Relaxed structures: WCrB

One point defect at a time was put into WCrB: Cr vacancy; W-on-Cr antisite; W vacancy. The perfect cell has 30 atoms. Its lattice was held, and the atoms relaxed.

WCrB (Immm), relaxed in r2SCAN:
{"group": "Immm", "cell": {"a": 3.053, "b": 4.644, "c": 9.132}, "sites": [["B", "4j", 0, 0.5, 0.3977], ["Cr", "4g", 0, 0.2609, 0], ["W", "4i", 0, 0, 0.2861]]}

WCrB (Immm), relaxed in PBEsol:
{"group": "Immm", "cell": {"a": 3.043, "b": 4.631, "c": 9.094}, "sites": [["B", "4j", 0, 0.5, 0.3975], ["Cr", "4g", 0, 0.2602, 0], ["W", "4i", 0, 0, 0.2863]]}

A neutral Cr vacancy in WCrB (Immm), 30-atom cell, relaxed in r2SCAN:
29
Lattice="4.5795 2.322 -4.5662 4.5795 2.322 4.5662 6.106 -4.6441 0" pbc="T T T"
B 9.178 -2.272 -3.657
W 6.103 0.017 -2.623
W 9.17 0.004 -2.624
W 10.692 -2.303 -1.983
W 7.628 2.308 -1.966
W 7.63 -2.326 -1.948
B 4.598 -0.037 -0.928
B 7.627 -0.024 -0.944
B 10.681 -0.018 -0.932
B 1.493 0.055 -0.896
Cr 6.118 -1.298 0
Cr 3.036 -1.227 0
Cr 9.139 -1.237 0
Cr 12.239 -1.232 0
Cr 3.098 1.212 0
Cr 6.117 1.204 0
Cr 9.133 1.217 0
Cr 12.182 1.222 0
Cr 9.157 3.478 0
B 4.598 -0.037 0.928
B 7.627 -0.024 0.944
B 10.681 -0.018 0.932
B 1.493 0.055 0.896
W 7.63 -2.326 1.948
W 10.692 -2.303 1.983
W 7.628 2.308 1.966
W 6.103 0.017 2.623
W 9.17 0.004 2.624
B 9.178 -2.272 3.657

A neutral Cr vacancy in WCrB (Immm), 30-atom cell, relaxed in PBEsol:
29
Lattice="4.5639 2.3155 -4.5472 4.5639 2.3155 4.5472 6.0852 -4.6311 0" pbc="T T T"
B 9.151 -2.258 -3.638
W 6.079 0.015 -2.615
W 9.139 0.003 -2.617
W 10.656 -2.3 -1.964
W 7.601 2.302 -1.957
W 7.605 -2.32 -1.939
B 4.58 -0.039 -0.927
B 7.604 -0.023 -0.947
B 10.646 -0.022 -0.931
B 1.483 0.061 -0.896
Cr 6.104 -1.288 0
Cr 3.016 -1.218 0
Cr 9.106 -1.229 0
Cr 12.206 -1.221 0
Cr 3.087 1.205 0
Cr 6.097 1.186 0
Cr 9.103 1.204 0
Cr 12.138 1.214 0
Cr 9.124 3.472 0
B 4.58 -0.039 0.927
B 7.604 -0.023 0.947
B 10.646 -0.022 0.931
B 1.483 0.061 0.896
W 7.605 -2.32 1.939
W 10.656 -2.3 1.964
W 7.601 2.302 1.957
W 6.079 0.015 2.615
W 9.139 0.003 2.617
B 9.151 -2.258 3.638

A neutral W-on-Cr antisite in WCrB (Immm), 30-atom cell, relaxed in r2SCAN:
30
Lattice="4.5795 2.322 -4.5662 4.5795 2.322 4.5662 6.106 -4.6441 0" pbc="T T T"
B 6.137 2.254 -3.604
W 6.113 -0.002 -2.615
W 9.153 0.026 -2.588
W 7.637 -2.301 -1.972
W 4.574 2.303 -1.935
W 7.633 2.324 -1.945
B 13.713 -0.064 -0.949
B 4.574 0.029 -0.945
B 7.636 0.018 -0.933
B 10.682 0.007 -0.929
W 6.108 -3.412 0
Cr 3.094 -1.219 0
Cr 9.149 -1.214 0
Cr 12.185 -1.217 0
Cr 6.099 -1.099 0
Cr 3.029 1.2 0
Cr 6.107 1.241 0
Cr 9.166 1.215 0
Cr 12.225 1.203 0
Cr 9.163 3.4 0
B 13.713 -0.064 0.949
B 4.574 0.029 0.945
B 7.636 0.018 0.933
B 10.682 0.007 0.929
W 4.574 2.303 1.935
W 7.633 2.324 1.945
W 7.637 -2.301 1.972
W 6.113 -0.002 2.615
W 9.153 0.026 2.588
B 6.137 2.254 3.604

A neutral W-on-Cr antisite in WCrB (Immm), 30-atom cell, relaxed in PBEsol:
30
Lattice="4.5639 2.3155 -4.5472 4.5639 2.3155 4.5472 6.0852 -4.6311 0" pbc="T T T"
B 6.116 2.244 -3.587
W 6.093 -0.001 -2.606
W 9.122 0.027 -2.578
W 7.611 -2.292 -1.963
W 4.558 2.297 -1.926
W 7.607 2.317 -1.936
B 13.666 -0.069 -0.947
B 4.558 0.033 -0.943
B 7.61 0.018 -0.931
B 10.646 0.01 -0.927
W 6.088 -3.405 0
Cr 3.086 -1.212 0
Cr 9.119 -1.206 0
Cr 12.14 -1.212 0
Cr 6.076 -1.096 0
Cr 3.015 1.194 0
Cr 6.088 1.234 0
Cr 9.133 1.21 0
Cr 12.187 1.195 0
Cr 9.133 3.393 0
B 13.666 -0.069 0.947
B 4.558 0.033 0.943
B 7.61 0.018 0.931
B 10.646 0.01 0.927
W 4.558 2.297 1.926
W 7.607 2.317 1.936
W 7.611 -2.292 1.963
W 6.093 -0.001 2.606
W 9.122 0.027 2.578
B 6.116 2.244 3.587

A neutral W vacancy in WCrB (Immm), 30-atom cell, relaxed in r2SCAN:
{"group": "C2", "cell": {"a": 10.269, "b": 9.132, "c": 7.671, "beta": 115.86}, "sites": [["B", "2a", 0, 0.0049, 0], ["B", "2a", 0, 0.7978, 0], ["B", "4c", 0.098, 0.2911, 0.4044], ["B", "4c", 0.1001, 0.502, 0.4], ["B", "4c", 0.1999, 0.799, 0.7984], ["B", "4c", 0.2049, 0.003, 0.8064], ["Cr", "4c", 0.0057, 0.9013, 0.2562], ["Cr", "4c", 0.0939, 0.3991, 0.1414], ["Cr", "4c", 0.1046, 0.3966, 0.6582], ["Cr", "4c", 0.1949, 0.9025, 0.5414], ["Cr", "4c", 0.2049, 0.9005, 0.0578], ["W", "2b", 0, 0.6869, 0.5], ["W", "4c", 0.0984, 0.187, 0.8932], ["W", "4c", 0.0986, 0.6142, 0.8982], ["W", "4c", 0.1988, 0.1138, 0.3016], ["W", "4c", 0.2038, 0.6884, 0.3037]]}

A neutral W vacancy in WCrB (Immm), 30-atom cell, relaxed in PBEsol:
{"group": "C2", "cell": {"a": 10.235, "b": 9.094, "c": 7.647, "beta": 115.83}, "sites": [["B", "2a", 0, 0.0052, 0], ["B", "2a", 0, 0.7979, 0], ["B", "4c", 0.098, 0.2902, 0.4053], ["B", "4c", 0.1002, 0.5024, 0.4003], ["B", "4c", 0.2001, 0.7985, 0.7989], ["B", "4c", 0.206, 0.0031, 0.808], ["Cr", "4c", 0.0052, 0.9015, 0.2566], ["Cr", "4c", 0.0941, 0.3988, 0.1428], ["Cr", "4c", 0.1042, 0.3968, 0.658], ["Cr", "4c", 0.1948, 0.9028, 0.5421], ["Cr", "4c", 0.2043, 0.9005, 0.0572], ["W", "2b", 0, 0.6874, 0.5], ["W", "4c", 0.0984, 0.6142, 0.8984], ["W", "4c", 0.0985, 0.187, 0.8932], ["W", "4c", 0.1994, 0.1137, 0.3014], ["W", "4c", 0.2038, 0.6883, 0.3035]]}
